Crystal record: Sr2ZrPbO6 (P4mm)

This crystal was derived from Sr2ZrTiO6 (Amm2; itself made from BaTiO3 by substitution) by replacing Ti by Pb, then relaxing it anew from a structure of space group P4mm.

We optimised the atoms and lattice with plane-wave PBEsol in ABINIT, keeping the symmetry. We then ran G0W0@PBEsol (VASP) on the result. For comparison we relaxed it with the machine-learned potential SevenNet-0.

Computing times, on virtual CPUs of a shared server
Method | k-points | One run
PBEsol (ABINIT) | 5×5×3 | 2.1 min on 8 CPUs
SCAN (VASP) | 5×5×3 | not given
HSE06@PBE (GPAW) | 3×3×2 | not given
G0W0@PBEsol (VASP) | 3×3×1 | not given
SevenNet-0 | n/a | under 1 s on 1 CPU
One run is the wall time to compute the 10-atom cell from scratch, at fixed geometry with those k-points, plus any analysis of its bands, orbitals and charges, which differs between methods.

A machine-learned potential finds that this structure, once disturbed, distorts and gains at least 76 meV per atom. The G0W0@PBEsol k-mesh misses a band edge, which was reached by a step of 0.21 eV along the PBEsol bands. Spin-orbit coupling is left out of the properties listed below, though the crystal holds Pb.

The crystal is tetragonal (P4mm). Its primitive cell in POSCAR format:
Sr2ZrPbO6
1.0
4.1591 0 0
0 4.1591 0
0 0 8.5482
O Pb Sr Zr
6 1 2 1
Direct
0.5 0 0.2056
0 0.5 0.2056
0.5 0 0.7273
0 0.5 0.7273
0 0 0.9829
0 0 0.4973
0 0 0.2502
0.5 0.5 0.0224
0.5 0.5 0.5414
0 0 0.7523

Property | PBEsol | G0W0@PBEsol | SevenNet-0
Band gap (eV) | 0.92 | 1.61 | n/a
Formation energy (eV/atom) | −2.493 | n/a | −2.446
Volume per atom (Å³) | 14.79 | n/a | 15.44
Bulk modulus (GPa) | n/a | n/a | 104

In PBEsol the gap is indirect; the valence edge is mainly O p; the conduction edge is mainly Pb s and O p. The hybrid HSE06@PBE in the program GPAW disagrees on the band gap, giving 2.29 eV.

At 0 K, SevenNet-0 finds it unstable, with imaginary vibration in a supercell of 40 atoms (down to 137i cm⁻¹). In PBEsol another structure, of space group I4/m, lies 65 meV/atom lower.